Trigonal GeSnSSe from first principles

GeSnSSe was modelled from PbSnSSe (R3m; itself made from PbS by substitution) by replacing Pb by Ge.

Method
Structure relaxed by PBEsol in our DFT code. Relaxed separately: the machine-learned potential PET-OMAD-S.

Computing times, on virtual CPUs of a shared Intel Xeon (Granite Rapids) server
Method | k-points | One run
PBEsol (our DFT code) | 11×11×11 | 1.9 min on 1 CPU
SCAN (VASP) | 11×11×11 | not given
HSEsol (our DFT code) | 6×6×6 | 4 min on 1 CPU
PET-OMAD-S | n/a | under 1 s on 1 CPU
One run is the wall time to compute the 4-atom cell from scratch, at fixed geometry with those k-points, plus any analysis of its bands, orbitals and charges, which differs between methods.

The formation energy's elemental references include the S8 molecule.

Structure
The crystal is trigonal (R3m). Its primitive cell in extended XYZ format, in Å:
4
Lattice="1.9904 1.1492 6.6497 -1.9904 1.1492 6.6497 0 -2.2984 6.6497" pbc="T T T"
S 0 0 4.972
Se 0 0 15.176
Sn 0 0 19.781
Ge 0 0 9.944

Sn has 3 S at 2.75 and 3 Se at 3.08 Å; Ge has 3 S at 2.85 and 3 Se at 2.70 Å.

Stability
The polar vibrations of monochalcogenides of Ge, Sn or Pb are sensitive to the pseudopotential, the basis and, with a narrow gap or none, the k-mesh. Under one functional, two programs can differ on them by tens of cm⁻¹, and even on whether the cell is stable, so a difference between methods needn't come from the functional. At 0 K, PBEsol finds no imaginary vibration at the zone centre.

Properties
Property | PBEsol | PET-OMAD-S
Formation energy (eV/atom) | −0.349 | −0.350
Volume per atom (Å³) | 22.82 | 22.79
Bulk modulus (GPa) | n/a | 46
Shear modulus (GPa) | n/a | 26
Debye temperature from elasticity (K) | n/a | 252
Highest TO phonon at Γ (cm⁻¹) | 205 | 219